Computed properties of Pb2Be2MgS5 (C2/m)

This crystal was built from Pb2Cd2ZnS5 (C2/m; itself made from CdS by substitution) by replacing Zn by Mg, then replacing Cd by Be.

The geometry is from PBE (VASP, 450 eV cutoff) under symmetry constraints. Single-point runs followed with the hybrid HSE06@PBE (GPAW). Values from the machine-learned potential PET-OMAD-S follow a separate relaxation.

Computing times, on virtual CPUs of a shared server
Method | k-points | One run
PBE (VASP) | 6×6×6 | not given
r2SCAN (VASP) | 6×6×6 | not given
HSE06@PBE (GPAW) | 3×3×3 | 7.4 min on 2 CPUs
PET-OMAD-S | n/a | under 1 s on 1 CPU
One run is the wall time to compute the 10-atom cell from scratch, at fixed geometry with those k-points, plus any analysis of its bands, orbitals and charges, which differs between methods.

An atom moved by 1.8 Å as the cell relaxed, so its bonds may not be those that it was built with. The cell's proportions changed by 33% as it relaxed. Spin-orbit coupling is left out of the properties listed below, though the crystal holds Pb. The formation energy's elemental references include the S8 molecule. In PBE, the valence edge lies off the points of symmetry and was only roughly located, which at times puts the hole mass 10% or more off.

The crystal is monoclinic (C2/m). Its primitive cell in extended XYZ format, in Å:
10
Lattice="0 -3.651 0 7.9178 1.8255 -0.0441 1.8957 1.8255 8.5098" pbc="T T T"
S 6.586 0 3.609
S 0 0 0
S 3.227 0 4.856
S 3.371 -1.825 1.875
S 6.442 1.825 6.59
Mg 4.907 1.825 4.233
Be 6.729 0 5.583
Be 3.085 0 2.883
Pb 3.767 0 7.672
Pb 6.047 0 0.794

Property | Method and value
Band gap (eV) | PBE gives 0.49, HSE06@PBE gives 0.98
Formation energy (eV/atom) | PBE gives −0.675, PET-OMAD-S gives −0.691
Volume per atom (Å³) | PBE gives 24.63, PET-OMAD-S gives 23.07
Harmonic-mean electron mass (m_e) | PBE gives 0.708
Harmonic-mean hole mass (m_e) | PBE gives 0.48

In PBE the gap is indirect; the valence edge is mainly S p; the conduction edge is mainly Pb p.

At 0 K, PET-OMAD-S finds it unstable, with imaginary vibration at the zone centre (down to 52i cm⁻¹).